Relaxed structures: Ga3Al2N4P

Biaxial strain was applied to Ga3Al2N4P in the (10-10) plane. Positive strain is tensile. Indices refer to the conventional cell of the ordered crystal (R3m). The atoms and the rest of the lattice relaxed, so that the only stress is the imposed one.

Ga3Al2N4P (R3m), relaxed in r2SCAN+D3(BJ):
{"group": "R3m", "cell": {"a": 3.246, "c": 40.626}, "sites": [["Al", "3a", 0, 0, 0.0011], ["Al", "3a", 0, 0, 0.3951], ["Ga", "3a", 0, 0, 0.2095], ["Ga", "3a", 0, 0, 0.6057], ["Ga", "3a", 0, 0, 0.7905], ["N", "3a", 0, 0, 0.0477], ["N", "3a", 0, 0, 0.257], ["N", "3a", 0, 0, 0.4416], ["N", "3a", 0, 0, 0.6539], ["P", "3a", 0, 0, 0.8479]]}

Ga3Al2N4P (R3m), relaxed in HSE06:
{"group": "R3m", "cell": {"a": 3.261, "c": 40.672}, "sites": [["Al", "3a", 0, 0, 0.0011], ["Al", "3a", 0, 0, 0.3952], ["Ga", "3a", 0, 0, 0.2093], ["Ga", "3a", 0, 0, 0.6056], ["Ga", "3a", 0, 0, 0.7905], ["N", "3a", 0, 0, 0.0477], ["N", "3a", 0, 0, 0.257], ["N", "3a", 0, 0, 0.4416], ["N", "3a", 0, 0, 0.6538], ["P", "3a", 0, 0, 0.848]]}

Ga3Al2N4P (R3m), relaxed in HSE12:
{"group": "R3m", "cell": {"a": 3.255, "c": 40.564}, "sites": [["Al", "3a", 0, 0, 0.0011], ["Al", "3a", 0, 0, 0.3952], ["Ga", "3a", 0, 0, 0.2093], ["Ga", "3a", 0, 0, 0.6055], ["Ga", "3a", 0, 0, 0.7906], ["N", "3a", 0, 0, 0.0477], ["N", "3a", 0, 0, 0.257], ["N", "3a", 0, 0, 0.4416], ["N", "3a", 0, 0, 0.6538], ["P", "3a", 0, 0, 0.8481]]}

Ga3Al2N4P (R3m), -1% biaxial strain in the (10-10) plane, relaxed in r2SCAN:
{"group": "Cm", "cell": {"a": 5.685, "b": 3.227, "c": 13.591, "beta": 98.42}, "sites": [["Al", "2a", 0.1054, 0.5, 0.8146], ["Al", "2a", 0.499, 0.5, 0.9969], ["Ga", "2a", 0.2106, 0, 0.6285], ["Ga", "2a", 0.292, 0.5, 0.372], ["Ga", "2a", 0.3943, 0, 0.1835], ["N", "2a", 0.0585, 0.5, 0.6748], ["N", "2a", 0.2417, 0.5, 0.2288], ["N", "2a", 0.3454, 0, 0.0383], ["N", "2a", 0.452, 0.5, 0.8565], ["P", "2a", 0.1512, 0, 0.456]]}

Ga3Al2N4P (R3m), -1% biaxial strain in the (10-10) plane, relaxed in PBEsol:
{"group": "Cm", "cell": {"a": 5.671, "b": 3.22, "c": 13.618, "beta": 98.39}, "sites": [["Al", "2a", 0.0011, 0, 0.0032], ["Al", "2a", 0.3944, 0, 0.1849], ["Ga", "2a", 0.1059, 0.5, 0.8171], ["Ga", "2a", 0.2084, 0, 0.629], ["Ga", "2a", 0.2892, 0.5, 0.3706], ["N", "2a", 0.0481, 0, 0.1436], ["N", "2a", 0.1548, 0.5, 0.9619], ["N", "2a", 0.2584, 0, 0.7716], ["N", "2a", 0.4416, 0, 0.3251], ["P", "2a", 0.3481, 0.5, 0.543]]}

Ga3Al2N4P (R3m), -1% biaxial strain in the (10-10) plane, relaxed in r2SCAN+D3(BJ):
{"group": "Cm", "cell": {"a": 5.664, "b": 3.214, "c": 13.552, "beta": 98.43}, "sites": [["Al", "2a", 0.0011, 0, 0.0031], ["Al", "2a", 0.3946, 0, 0.1853], ["Ga", "2a", 0.1057, 0.5, 0.8166], ["Ga", "2a", 0.2079, 0, 0.6281], ["Ga", "2a", 0.2894, 0.5, 0.3714], ["N", "2a", 0.048, 0, 0.1435], ["N", "2a", 0.1547, 0.5, 0.9618], ["N", "2a", 0.2584, 0, 0.7713], ["N", "2a", 0.4416, 0, 0.3252], ["P", "2a", 0.3485, 0.5, 0.5437]]}

Ga3Al2N4P (R3m), -1% biaxial strain in the (10-10) plane, relaxed in HSE06:
{"group": "Cm", "cell": {"a": 5.685, "b": 3.228, "c": 13.568, "beta": 98.43}, "sites": [["Al", "2a", 0.0011, 0, 0.0033], ["Al", "2a", 0.3946, 0, 0.1854], ["Ga", "2a", 0.1057, 0.5, 0.8165], ["Ga", "2a", 0.2081, 0, 0.6277], ["Ga", "2a", 0.2894, 0.5, 0.3714], ["N", "2a", 0.0479, 0, 0.1435], ["N", "2a", 0.1546, 0.5, 0.9618], ["N", "2a", 0.2584, 0, 0.7714], ["N", "2a", 0.4415, 0, 0.3251], ["P", "2a", 0.3486, 0.5, 0.544]]}

Ga3Al2N4P (R3m), -1% biaxial strain in the (10-10) plane, relaxed in HSE12:
{"group": "Cm", "cell": {"a": 5.677, "b": 3.223, "c": 13.533, "beta": 98.45}, "sites": [["Al", "2a", 0.0011, 0, 0.0032], ["Al", "2a", 0.3947, 0, 0.1855], ["Ga", "2a", 0.1057, 0.5, 0.8163], ["Ga", "2a", 0.208, 0, 0.6275], ["Ga", "2a", 0.2895, 0.5, 0.3716], ["N", "2a", 0.0479, 0, 0.1435], ["N", "2a", 0.1545, 0.5, 0.9616], ["N", "2a", 0.2584, 0, 0.7714], ["N", "2a", 0.4415, 0, 0.3252], ["P", "2a", 0.3488, 0.5, 0.5441]]}

Ga3Al2N4P (R3m), -0.5% biaxial strain in the (10-10) plane, relaxed in r2SCAN:
{"group": "Cm", "cell": {"a": 5.666, "b": 3.243, "c": 13.651, "beta": 98.16}, "sites": [["Al", "2a", 0.0011, 0, 0.0032], ["Al", "2a", 0.3949, 0, 0.1854], ["Ga", "2a", 0.1056, 0.5, 0.8167], ["Ga", "2a", 0.2086, 0, 0.6282], ["Ga", "2a", 0.29, 0.5, 0.3715], ["N", "2a", 0.0478, 0, 0.1433], ["N", "2a", 0.1542, 0.5, 0.9616], ["N", "2a", 0.2576, 0, 0.7711], ["N", "2a", 0.4416, 0, 0.325], ["P", "2a", 0.3484, 0.5, 0.5441]]}

Ga3Al2N4P (R3m), -0.5% biaxial strain in the (10-10) plane, relaxed in PBEsol:
{"group": "Cm", "cell": {"a": 5.652, "b": 3.236, "c": 13.677, "beta": 98.12}, "sites": [["Al", "2a", 0.0011, 0, 0.0032], ["Al", "2a", 0.3947, 0, 0.1851], ["Ga", "2a", 0.1058, 0.5, 0.8172], ["Ga", "2a", 0.2091, 0, 0.6291], ["Ga", "2a", 0.2898, 0.5, 0.3708], ["N", "2a", 0.0479, 0, 0.1434], ["N", "2a", 0.1543, 0.5, 0.9617], ["N", "2a", 0.2577, 0, 0.7715], ["N", "2a", 0.4416, 0, 0.3249], ["P", "2a", 0.3479, 0.5, 0.5431]]}

Ga3Al2N4P (R3m), -0.5% biaxial strain in the (10-10) plane, relaxed in r2SCAN+D3(BJ):
{"group": "Cm", "cell": {"a": 5.644, "b": 3.23, "c": 13.611, "beta": 98.16}, "sites": [["Al", "2a", 0.0011, 0, 0.0032], ["Al", "2a", 0.3949, 0, 0.1854], ["Ga", "2a", 0.1057, 0.5, 0.8168], ["Ga", "2a", 0.2087, 0, 0.6283], ["Ga", "2a", 0.29, 0.5, 0.3714], ["N", "2a", 0.0479, 0, 0.1433], ["N", "2a", 0.1543, 0.5, 0.9617], ["N", "2a", 0.2577, 0, 0.7712], ["N", "2a", 0.4416, 0, 0.325], ["P", "2a", 0.3482, 0.5, 0.5437]]}

Ga3Al2N4P (R3m), -0.5% biaxial strain in the (10-10) plane, relaxed in HSE06:
{"group": "Cm", "cell": {"a": 5.665, "b": 3.245, "c": 13.627, "beta": 98.16}, "sites": [["Al", "2a", 0.0011, 0, 0.0034], ["Al", "2a", 0.3949, 0, 0.1855], ["Ga", "2a", 0.1057, 0.5, 0.8166], ["Ga", "2a", 0.2088, 0, 0.6279], ["Ga", "2a", 0.29, 0.5, 0.3715], ["N", "2a", 0.0478, 0, 0.1433], ["N", "2a", 0.1542, 0.5, 0.9616], ["N", "2a", 0.2577, 0, 0.7713], ["N", "2a", 0.4415, 0, 0.325], ["P", "2a", 0.3483, 0.5, 0.544]]}

Ga3Al2N4P (R3m), -0.5% biaxial strain in the (10-10) plane, relaxed in HSE12:
{"group": "Cm", "cell": {"a": 5.659, "b": 3.239, "c": 13.593, "beta": 98.19}, "sites": [["Al", "2a", 0.105, 0.5, 0.8144], ["Al", "2a", 0.4989, 0.5, 0.9967], ["Ga", "2a", 0.2099, 0, 0.6283], ["Ga", "2a", 0.2915, 0.5, 0.3724], ["Ga", "2a", 0.3944, 0, 0.1836], ["N", "2a", 0.0584, 0.5, 0.6749], ["N", "2a", 0.2423, 0.5, 0.2288], ["N", "2a", 0.3459, 0, 0.0386], ["N", "2a", 0.4522, 0.5, 0.8567], ["P", "2a", 0.1515, 0, 0.4558]]}

Ga3Al2N4P (R3m), +0.5% biaxial strain in the (10-10) plane, relaxed in r2SCAN:
{"group": "Cm", "cell": {"a": 5.625, "b": 3.276, "c": 13.77, "beta": 97.61}, "sites": [["Al", "2a", 0.0012, 0, 0.0034], ["Al", "2a", 0.3954, 0, 0.1855], ["Ga", "2a", 0.1057, 0.5, 0.817], ["Ga", "2a", 0.2102, 0, 0.6286], ["Ga", "2a", 0.2909, 0.5, 0.3715], ["N", "2a", 0.0476, 0, 0.1429], ["N", "2a", 0.1535, 0.5, 0.9614], ["N", "2a", 0.2565, 0, 0.7709], ["N", "2a", 0.4415, 0, 0.3246], ["P", "2a", 0.3475, 0.5, 0.5442]]}

Ga3Al2N4P (R3m), +0.5% biaxial strain in the (10-10) plane, relaxed in PBEsol:
{"group": "Cm", "cell": {"a": 5.617, "b": 3.269, "c": 13.797, "beta": 97.6}, "sites": [["Al", "2a", 0.0011, 0, 0.0034], ["Al", "2a", 0.3953, 0, 0.1852], ["Ga", "2a", 0.1058, 0.5, 0.8174], ["Ga", "2a", 0.2103, 0, 0.6294], ["Ga", "2a", 0.2908, 0.5, 0.371], ["N", "2a", 0.0476, 0, 0.143], ["N", "2a", 0.1534, 0.5, 0.9614], ["N", "2a", 0.2565, 0, 0.7712], ["N", "2a", 0.4416, 0, 0.3246], ["P", "2a", 0.3475, 0.5, 0.5434]]}

Ga3Al2N4P (R3m), +0.5% biaxial strain in the (10-10) plane, relaxed in r2SCAN+D3(BJ):
{"group": "Cm", "cell": {"a": 5.603, "b": 3.263, "c": 13.73, "beta": 97.6}, "sites": [["Al", "2a", 0.0011, 0, 0.0034], ["Al", "2a", 0.3954, 0, 0.1855], ["Ga", "2a", 0.1057, 0.5, 0.8171], ["Ga", "2a", 0.2104, 0, 0.6287], ["Ga", "2a", 0.2909, 0.5, 0.3714], ["N", "2a", 0.0476, 0, 0.143], ["N", "2a", 0.1535, 0.5, 0.9615], ["N", "2a", 0.2564, 0, 0.7709], ["N", "2a", 0.4415, 0, 0.3246], ["P", "2a", 0.3476, 0.5, 0.5439]]}

Ga3Al2N4P (R3m), +0.5% biaxial strain in the (10-10) plane, relaxed in HSE06:
{"group": "Cm", "cell": {"a": 5.63, "b": 3.277, "c": 13.747, "beta": 97.65}, "sites": [["Al", "2a", 0.0012, 0, 0.0035], ["Al", "2a", 0.3955, 0, 0.1856], ["Ga", "2a", 0.1055, 0.5, 0.8169], ["Ga", "2a", 0.2099, 0, 0.6282], ["Ga", "2a", 0.291, 0.5, 0.3715], ["N", "2a", 0.0476, 0, 0.143], ["N", "2a", 0.1535, 0.5, 0.9614], ["N", "2a", 0.2564, 0, 0.771], ["N", "2a", 0.4416, 0, 0.3246], ["P", "2a", 0.3478, 0.5, 0.5442]]}

Ga3Al2N4P (R3m), +0.5% biaxial strain in the (10-10) plane, relaxed in HSE12:
{"group": "Cm", "cell": {"a": 5.62, "b": 3.272, "c": 13.712, "beta": 97.65}, "sites": [["Al", "2a", 0.0012, 0, 0.0035], ["Al", "2a", 0.3955, 0, 0.1858], ["Ga", "2a", 0.1055, 0.5, 0.8167], ["Ga", "2a", 0.2098, 0, 0.6279], ["Ga", "2a", 0.2911, 0.5, 0.3719], ["N", "2a", 0.0476, 0, 0.143], ["N", "2a", 0.1534, 0.5, 0.9612], ["N", "2a", 0.2565, 0, 0.771], ["N", "2a", 0.4417, 0, 0.3248], ["P", "2a", 0.3476, 0.5, 0.5444]]}

Ga3Al2N4P (R3m), +1% biaxial strain in the (10-10) plane, relaxed in r2SCAN:
{"group": "Cm", "cell": {"a": 5.607, "b": 3.292, "c": 13.83, "beta": 97.36}, "sites": [["Al", "2a", 0.0012, 0, 0.0035], ["Al", "2a", 0.3956, 0, 0.1856], ["Ga", "2a", 0.1057, 0.5, 0.8172], ["Ga", "2a", 0.211, 0, 0.6287], ["Ga", "2a", 0.2913, 0.5, 0.3715], ["N", "2a", 0.0475, 0, 0.1428], ["N", "2a", 0.1531, 0.5, 0.9613], ["N", "2a", 0.256, 0, 0.7708], ["N", "2a", 0.4415, 0, 0.3244], ["P", "2a", 0.3472, 0.5, 0.5444]]}

Ga3Al2N4P (R3m), +1% biaxial strain in the (10-10) plane, relaxed in PBEsol:
{"group": "Cm", "cell": {"a": 5.599, "b": 3.285, "c": 13.858, "beta": 97.34}, "sites": [["Al", "2a", 0.1044, 0.5, 0.8147], ["Al", "2a", 0.4988, 0.5, 0.9965], ["Ga", "2a", 0.2087, 0, 0.629], ["Ga", "2a", 0.2891, 0.5, 0.3705], ["Ga", "2a", 0.3943, 0, 0.1824], ["N", "2a", 0.0584, 0.5, 0.6756], ["N", "2a", 0.244, 0.5, 0.2289], ["N", "2a", 0.347, 0, 0.0387], ["N", "2a", 0.4526, 0.5, 0.8572], ["P", "2a", 0.1526, 0, 0.4564]]}

Ga3Al2N4P (R3m), +1% biaxial strain in the (10-10) plane, relaxed in r2SCAN+D3(BJ):
{"group": "Cm", "cell": {"a": 5.586, "b": 3.279, "c": 13.79, "beta": 97.35}, "sites": [["Al", "2a", 0.0012, 0, 0.0035], ["Al", "2a", 0.3956, 0, 0.1855], ["Ga", "2a", 0.1057, 0.5, 0.8172], ["Ga", "2a", 0.211, 0, 0.6288], ["Ga", "2a", 0.2913, 0.5, 0.3715], ["N", "2a", 0.0474, 0, 0.1428], ["N", "2a", 0.1531, 0.5, 0.9613], ["N", "2a", 0.2559, 0, 0.7708], ["N", "2a", 0.4415, 0, 0.3244], ["P", "2a", 0.3473, 0.5, 0.544]]}

Ga3Al2N4P (R3m), +1% biaxial strain in the (10-10) plane, relaxed in HSE06:
{"group": "Cm", "cell": {"a": 5.61, "b": 3.294, "c": 13.807, "beta": 97.38}, "sites": [["Al", "2a", 0.0012, 0, 0.0036], ["Al", "2a", 0.3956, 0, 0.1856], ["Ga", "2a", 0.1055, 0.5, 0.8171], ["Ga", "2a", 0.2108, 0, 0.6285], ["Ga", "2a", 0.2913, 0.5, 0.3713], ["N", "2a", 0.0475, 0, 0.1429], ["N", "2a", 0.1531, 0.5, 0.9613], ["N", "2a", 0.2559, 0, 0.771], ["N", "2a", 0.4416, 0, 0.3244], ["P", "2a", 0.3475, 0.5, 0.5442]]}

Ga3Al2N4P (R3m), +1% biaxial strain in the (10-10) plane, relaxed in HSE12:
{"group": "Cm", "cell": {"a": 5.604, "b": 3.288, "c": 13.772, "beta": 97.41}, "sites": [["Al", "2a", 0.0012, 0, 0.0036], ["Al", "2a", 0.3957, 0, 0.1859], ["Ga", "2a", 0.1054, 0.5, 0.8168], ["Ga", "2a", 0.2104, 0, 0.628], ["Ga", "2a", 0.2916, 0.5, 0.3719], ["N", "2a", 0.0476, 0, 0.1429], ["N", "2a", 0.1531, 0.5, 0.9611], ["N", "2a", 0.2558, 0, 0.7708], ["N", "2a", 0.4418, 0, 0.3246], ["P", "2a", 0.3475, 0.5, 0.5445]]}

Ga3Al2N4P (R3m), +1% biaxial strain in the (10-10) plane, other dimensions held, relaxed in r2SCAN:
{"group": "Cm", "cell": {"a": 5.645, "b": 3.292, "c": 13.845, "beta": 97.81}, "sites": [["Al", "2a", 0.1042, 0.5, 0.8144], ["Al", "2a", 0.499, 0.5, 0.9966], ["Ga", "2a", 0.2081, 0, 0.6285], ["Ga", "2a", 0.2899, 0.5, 0.3714], ["Ga", "2a", 0.3946, 0, 0.183], ["N", "2a", 0.0578, 0.5, 0.6755], ["N", "2a", 0.2441, 0.5, 0.2292], ["N", "2a", 0.3468, 0, 0.0387], ["N", "2a", 0.4522, 0.5, 0.8572], ["P", "2a", 0.1532, 0, 0.4554]]}

Ga3Al2N4P (R3m), +1% biaxial strain in the (10-10) plane, other dimensions held, relaxed in PBEsol:
{"group": "Cm", "cell": {"a": 5.634, "b": 3.285, "c": 13.872, "beta": 97.78}, "sites": [["Al", "2a", 0.1041, 0.5, 0.8147], ["Al", "2a", 0.4989, 0.5, 0.9966], ["Ga", "2a", 0.2079, 0, 0.629], ["Ga", "2a", 0.2901, 0.5, 0.3706], ["Ga", "2a", 0.3947, 0, 0.1826], ["N", "2a", 0.0575, 0.5, 0.6755], ["N", "2a", 0.2443, 0.5, 0.2289], ["N", "2a", 0.3469, 0, 0.0387], ["N", "2a", 0.4521, 0.5, 0.8571], ["P", "2a", 0.1536, 0, 0.4562]]}

Ga3Al2N4P (R3m), +1% biaxial strain in the (10-10) plane, other dimensions held, relaxed in r2SCAN+D3(BJ):
{"group": "Cm", "cell": {"a": 5.623, "b": 3.279, "c": 13.804, "beta": 97.8}, "sites": [["Al", "2a", 0.1042, 0.5, 0.8145], ["Al", "2a", 0.499, 0.5, 0.9966], ["Ga", "2a", 0.208, 0, 0.6285], ["Ga", "2a", 0.2899, 0.5, 0.3713], ["Ga", "2a", 0.3947, 0, 0.1829], ["N", "2a", 0.0577, 0.5, 0.6755], ["N", "2a", 0.2442, 0.5, 0.2292], ["N", "2a", 0.3469, 0, 0.0387], ["N", "2a", 0.4522, 0.5, 0.8571], ["P", "2a", 0.1533, 0, 0.4557]]}

Ga3Al2N4P (R3m), +1% biaxial strain in the (10-10) plane, other dimensions held, relaxed in HSE06:
{"group": "Cm", "cell": {"a": 5.648, "b": 3.294, "c": 13.821, "beta": 97.83}, "sites": [["Al", "2a", 0.1041, 0.5, 0.8143], ["Al", "2a", 0.4989, 0.5, 0.9964], ["Ga", "2a", 0.208, 0, 0.6285], ["Ga", "2a", 0.2903, 0.5, 0.3718], ["Ga", "2a", 0.3947, 0, 0.1831], ["N", "2a", 0.0577, 0.5, 0.6755], ["N", "2a", 0.2441, 0.5, 0.2291], ["N", "2a", 0.3468, 0, 0.0387], ["N", "2a", 0.4522, 0.5, 0.8571], ["P", "2a", 0.1532, 0, 0.4555]]}

Ga3Al2N4P (R3m), +1% biaxial strain in the (10-10) plane, other dimensions held, relaxed in HSE12:
{"group": "Cm", "cell": {"a": 5.639, "b": 3.288, "c": 13.786, "beta": 97.84}, "sites": [["Al", "2a", 0.1041, 0.5, 0.8141], ["Al", "2a", 0.4989, 0.5, 0.9965], ["Ga", "2a", 0.2079, 0, 0.6281], ["Ga", "2a", 0.2904, 0.5, 0.3721], ["Ga", "2a", 0.3948, 0, 0.1833], ["N", "2a", 0.0577, 0.5, 0.6753], ["N", "2a", 0.2441, 0.5, 0.2292], ["N", "2a", 0.3468, 0, 0.0389], ["N", "2a", 0.4522, 0.5, 0.8571], ["P", "2a", 0.1532, 0, 0.4553]]}
